Relaxed structures: GaB3N2P2

In GaB3N2P2, every Ga atom was replaced by Al or In. Each began in the structure of GaB3N2P2, and the atoms and the lattice relaxed within its symmetry.

GaB3N2P2 (P-6m2), unstable to distortion according to a learned potential, relaxed in rev-vdW-DF2 (VASP):
{"group": "P-6m2", "cell": {"a": 3.081, "c": 13.515}, "sites": [["B", "1b", 0, 0, 0.5], ["B", "2g", 0, 0, 0.2555], ["Ga", "1a", 0, 0, 0], ["N", "1c", "1/3", "2/3", 0], ["N", "1d", "1/3", "2/3", 0.5], ["P", "2i", "2/3", "1/3", 0.2549]]}

AlB3N2P2 (P-6m2), unstable to distortion according to a learned potential, relaxed in rev-vdW-DF2 (VASP) (doubtful):
{"group": "P-6m2", "cell": {"a": 3.057, "c": 13.385}, "sites": [["Al", "1a", 0, 0, 0], ["B", "1b", 0, 0, 0.5], ["B", "2g", 0, 0, 0.254], ["N", "1c", "1/3", "2/3", 0], ["N", "1d", "1/3", "2/3", 0.5], ["P", "2i", "2/3", "1/3", 0.2522]]}

InB3N2P2 (P-6m2), unstable to distortion according to a learned potential, relaxed in rev-vdW-DF2 (VASP) (doubtful):
{"group": "P-6m2", "cell": {"a": 3.222, "c": 13.436}, "sites": [["B", "1b", 0, 0, 0.5], ["B", "2g", 0, 0, 0.2602], ["In", "1a", 0, 0, 0], ["N", "1c", "1/3", "2/3", 0], ["N", "1d", "1/3", "2/3", 0.5], ["P", "2i", "2/3", "1/3", 0.2594]]}

AlB3N2P2 (P-6m2), held on the lattice of GaB3N2P2, relaxed in rev-vdW-DF2 (VASP) (doubtful):
{"group": "P-6m2", "cell": {"a": 3.082, "c": 13.537}, "sites": [["Al", "1a", 0, 0, 0], ["B", "1b", 0, 0, 0.5], ["B", "2g", 0, 0, 0.2537], ["N", "1c", "1/3", "2/3", 0], ["N", "1d", "1/3", "2/3", 0.5], ["P", "2i", "2/3", "1/3", 0.2526]]}
